Relaxed structures: RbCdSbBr3Cl3

A uniaxial stress strained RbCdSbBr3Cl3 along [100]. Positive strain is tensile. Indices refer to the conventional cell of the ordered crystal (P1). The atoms and the rest of the lattice relaxed, so that the only stress is the imposed one.

RbCdSbBr3Cl3 (P1), relaxed in BLYP (SIESTA):
9
Lattice="7.3634 -0.0137 -0.0079 -3.6809 6.3867 0.0022 -0.0302 -0.0019 7.5709" pbc="T T T"
Br 5.972 2.358 2.108
Br 2.246 4.041 2.103
Cl -1.007 6.38 2.317
Sb 3.623 2.12 3.794
Cd -0.054 4.253 3.813
Cl 5.043 3.927 5.339
Cl 1.345 2.446 5.351
Br 0.801 6.337 5.57
Rb -3.387 6.382 7.433

RbCdSbBr3Cl3 (P1), -1.6% uniaxial strain along [100], relaxed in r2SCAN (our DFT code):
9
Lattice="6.9157 0.0095 0.0511 -3.4375 6.1862 -0.0172 0.0347 0.01 7.4077" pbc="T T T"
Br -1.179 2.24 2.068
Br 2.24 4.011 2.117
Cl -0.984 6.168 2.301
Sb 3.441 2.056 3.744
Cd -0.015 4.167 3.706
Cl 1.262 2.402 5.234
Cl 4.723 3.813 5.244
Br 0.793 6.154 5.492
Rb -3.071 6.194 7.234

RbCdSbBr3Cl3 (P1), -1.6% uniaxial strain along [100], relaxed in PBEsol (our DFT code):
9
Lattice="6.8792 0.0019 0.0355 -3.4259 6.1252 -0.0136 0.0181 0.0049 7.3663" pbc="T T T"
Br -1.192 2.225 2.06
Br 2.198 3.961 2.096
Cl -0.979 6.105 2.272
Sb 3.411 2.028 3.714
Cd -0.025 4.114 3.686
Cl 1.246 2.367 5.208
Cl 4.708 3.776 5.211
Br 0.777 6.08 5.443
Rb -3.093 6.128 7.201

RbCdSbBr3Cl3 (P1), -1.6% uniaxial strain along [100], relaxed in BLYP (SIESTA):
9
Lattice="7.2463 -0.0109 0.0194 -3.6202 6.4333 -0.0106 0.001 -0.001 7.6104" pbc="T T T"
Br -1.328 2.383 2.122
Br 2.25 4.075 2.134
Cl -0.992 6.425 2.337
Sb 3.58 2.125 3.827
Cd -0.038 4.304 3.83
Cl 1.318 2.479 5.389
Cl 4.961 3.947 5.378
Br 0.8 6.386 5.604
Rb -3.282 6.428 7.445

RbCdSbBr3Cl3 (P1), -0.8% uniaxial strain along [100], relaxed in r2SCAN (our DFT code):
9
Lattice="6.9721 0.0088 0.0315 -3.4663 6.1617 -0.0068 0.0128 0.0106 7.3887" pbc="T T T"
Br -1.219 2.234 2.063
Br 2.226 3.99 2.096
Cl -0.993 6.15 2.296
Sb 3.46 2.054 3.726
Cd -0.025 4.14 3.7
Cl 1.274 2.384 5.217
Cl 4.767 3.807 5.222
Br 0.796 6.13 5.474
Rb -3.131 6.17 7.235

RbCdSbBr3Cl3 (P1), -0.8% uniaxial strain along [100], relaxed in PBEsol (our DFT code):
9
Lattice="6.9353 0.001 0.0172 -3.4548 6.1021 -0.004 -0.0022 0.0054 7.3452" pbc="T T T"
Br -1.23 2.22 2.055
Br 2.185 3.941 2.075
Cl -0.987 6.086 2.266
Sb 3.43 2.027 3.696
Cd -0.034 4.088 3.679
Cl 1.259 2.351 5.19
Cl 4.75 3.769 5.188
Br 0.78 6.058 5.425
Rb -3.15 6.105 7.198

RbCdSbBr3Cl3 (P1), -0.8% uniaxial strain along [100], relaxed in BLYP (SIESTA):
9
Lattice="7.3054 -0.0122 0.0043 -3.6508 6.4098 -0.0042 -0.0163 -0.0023 7.5902" pbc="T T T"
Br 5.944 2.365 2.122
Br 2.247 4.057 2.118
Cl -1 6.402 2.327
Sb 3.601 2.122 3.809
Cd -0.046 4.278 3.821
Cl 1.331 2.462 5.369
Cl 5.003 3.936 5.357
Br 0.8 6.361 5.586
Rb -3.336 6.404 7.438

RbCdSbBr3Cl3 (P1), +0.8% uniaxial strain along [100], relaxed in r2SCAN (our DFT code):
9
Lattice="7.0849 0.0075 -0.0042 -3.5238 6.1131 0.0121 -0.0256 0.012 7.3466" pbc="T T T"
Br 5.79 2.231 2.047
Br 2.199 3.95 2.055
Cl -1.006 6.114 2.283
Sb 3.498 2.049 3.689
Cd -0.043 4.085 3.687
Cl 1.299 2.347 5.181
Cl 4.857 3.795 5.179
Br 0.805 6.085 5.434
Rb -3.245 6.121 7.23

RbCdSbBr3Cl3 (P1), +0.8% uniaxial strain along [100], relaxed in PBEsol (our DFT code):
9
Lattice="7.0476 -0.0013 -0.0157 -3.5128 6.0569 0.0124 -0.0374 0.0056 7.2998" pbc="T T T"
Br 5.746 2.207 2.027
Br 2.162 3.902 2.033
Cl -1.002 6.048 2.249
Sb 3.469 2.024 3.658
Cd -0.051 4.037 3.662
Cl 4.839 3.752 5.144
Cl 1.285 2.319 5.152
Br 0.783 6.014 5.387
Rb -3.258 6.059 7.183

RbCdSbBr3Cl3 (P1), +0.8% uniaxial strain along [100], relaxed in BLYP (SIESTA):
9
Lattice="7.4237 -0.0162 -0.0239 -3.7131 6.3639 0.0075 -0.0472 -0.0051 7.5509" pbc="T T T"
Br 5.997 2.347 2.088
Br 2.242 4.021 2.086
Cl 2.698 -0.008 2.297
Sb 3.644 2.115 3.775
Cd -0.063 4.226 3.804
Cl 1.356 2.427 5.33
Cl 5.085 3.916 5.316
Br 0.8 6.311 5.551
Rb -3.442 6.357 7.425

RbCdSbBr3Cl3 (P1), +1.6% uniaxial strain along [100], relaxed in r2SCAN (our DFT code):
9
Lattice="7.1411 0.0066 -0.0211 -3.5526 6.0888 0.0206 -0.0432 0.0121 7.3244" pbc="T T T"
Br 5.808 2.225 2.023
Br 2.184 3.927 2.032
Cl 2.543 0.007 2.254
Sb 3.518 2.047 3.67
Cd -0.052 4.057 3.681
Cl 1.31 2.326 5.162
Cl 4.904 3.79 5.157
Br 0.811 6.062 5.413
Rb -3.299 6.096 7.228

RbCdSbBr3Cl3 (P1), +1.6% uniaxial strain along [100], relaxed in PBEsol (our DFT code):
9
Lattice="7.1035 -0.0024 -0.0324 -3.5416 6.0341 0.021 -0.0547 0.0058 7.2733" pbc="T T T"
Br 5.765 2.201 2.003
Br 2.15 3.881 2.01
Cl -1.007 6.029 2.239
Sb 3.489 2.023 3.637
Cd -0.059 4.012 3.652
Cl 1.297 2.302 5.131
Cl -2.22 3.747 5.152
Br 0.787 5.993 5.365
Rb -3.311 6.036 7.174

RbCdSbBr3Cl3 (P1), +1.6% uniaxial strain along [100], relaxed in BLYP (SIESTA):
9
Lattice="7.4827 -0.0181 -0.0359 -3.7439 6.3417 0.0128 -0.06 -0.0058 7.5312" pbc="T T T"
Br 6.027 2.338 2.073
Br 2.242 4.005 2.072
Cl 2.724 -0.007 2.281
Sb 3.666 2.113 3.759
Cd -0.071 4.202 3.796
Cl 1.37 2.41 5.311
Cl -2.356 3.924 5.332
Br 0.8 6.288 5.535
Rb 0.254 -0.007 7.405

RbCdSbBr3Cl3 (P1), +1.6% uniaxial strain along [100], other dimensions held, relaxed in r2SCAN (our DFT code):
9
Lattice="7.1412 0.008 0.0122 -3.5514 6.138 0.0036 -0.0088 0.0116 7.3641" pbc="T T T"
Br 5.834 2.255 2.073
Br 2.214 3.949 2.071
Cl 2.568 0.009 2.286
Sb 3.533 2.058 3.706
Cd -0.037 4.099 3.702
Cl 1.315 2.348 5.184
Cl 4.905 3.818 5.192
Br 0.827 6.109 5.43
Rb -3.254 6.144 7.255

RbCdSbBr3Cl3 (P1), +1.6% uniaxial strain along [100], other dimensions held, relaxed in PBEsol (our DFT code):
9
Lattice="7.1035 -0.0002 0.0001 -3.5397 6.0788 0.0043 -0.0212 0.0052 7.3228" pbc="T T T"
Br 5.792 2.227 2.057
Br 2.18 3.905 2.054
Cl -0.984 6.076 2.26
Sb 3.504 2.033 3.678
Cd -0.045 4.049 3.677
Cl 1.304 2.322 5.158
Cl 4.886 3.77 5.16
Br 0.802 6.036 5.387
Rb -3.265 6.08 7.209

RbCdSbBr3Cl3 (P1), +1.6% uniaxial strain along [100], other dimensions held, relaxed in BLYP (SIESTA):
9
Lattice="7.4826 -0.0134 -0.011 -3.74 6.387 0.0032 -0.0335 -0.0025 7.5721" pbc="T T T"
Br 6.046 2.372 2.114
Br 2.262 4.028 2.106
Cl 2.743 0.001 2.313
Sb 3.679 2.128 3.793
Cd -0.059 4.241 3.821
Cl 1.377 2.433 5.336
Cl 5.132 3.935 5.331
Br 0.816 6.335 5.555
Rb -3.45 6.382 7.452
